MgZnNF (R3m)

This crystal was derived from MgZnNCl (R3m; itself made from MgO by substitution) by replacing Cl by F.

Quantum ESPRESSO relaxed the cell in PBE+D3(BJ), with GBRV 1.5 ultrasoft PBE pseudopotentials, cutoffs of 45 Ry for the orbitals and 360 Ry for the density, and Gaussian smearing of 0.02 eV. That geometry also served for PBE+rVV10L (VASP). A copy was also relaxed with the machine-learned potential SevenNet-0+D3(BJ) and r2SCAN+D3(BJ) (our DFT code).

Computing times, on virtual CPUs of a shared Intel Xeon (Granite Rapids) server
Method | k-points | One run
PBE+D3(BJ) (Quantum ESPRESSO) | 11×11×11 | 94 s on 1 CPU
PBE+rVV10L (VASP) | 11×11×11 | not given
r2SCAN+D3(BJ) (our DFT code) | 11×11×11 | not given
SevenNet-0+D3(BJ) | n/a | under 1 s on 1 CPU
One run is the wall time to compute the 4-atom cell from scratch, at fixed geometry with those k-points, plus any analysis of its bands, orbitals and charges, which differs between methods.

A machine-learned potential finds that this structure, once disturbed, distorts and gains at least 43 meV per atom.

The crystal is trigonal (R3m). Its primitive cell in POSCAR format:
MgZnNF
1.0
3.1798 0 0
-1.5899 -2.7538 0
0 1.8359 -5.2789
N Mg F Zn
1 1 1 1
Direct
0.752 0.5041 0.2561
0.0078 0.0155 0.0233
0.2726 0.5452 0.8178
0.4676 0.9352 0.4028

Mg has 3 F at 2.13 and 3 N at 2.21 Å; Zn has 3 N at 1.99 Å.

Property | PBE+D3(BJ) | SevenNet-0+D3(BJ) | r2SCAN+D3(BJ) | PBE+rVV10L
Band gap (eV) | 0.30 | n/a | 0.68 | 0.21
Formation energy (eV/atom) | −1.348 | −1.351 | −1.526 | n/a
Volume per atom (Å³) | 11.56 | 12.39 | 11.27 | n/a
Harmonic-mean electron mass (m_e) | 0.197 | n/a | 0.288 | n/a
Highest TO phonon at Γ (cm⁻¹) | n/a | 437 | n/a | n/a

In PBE+D3(BJ) the gap is direct; the valence edge is mainly N p.

At 0 K, PBE+D3(BJ) in our DFT code finds no imaginary vibration at the zone centre, though SevenNet-0+D3(BJ) finds it unstable against strain.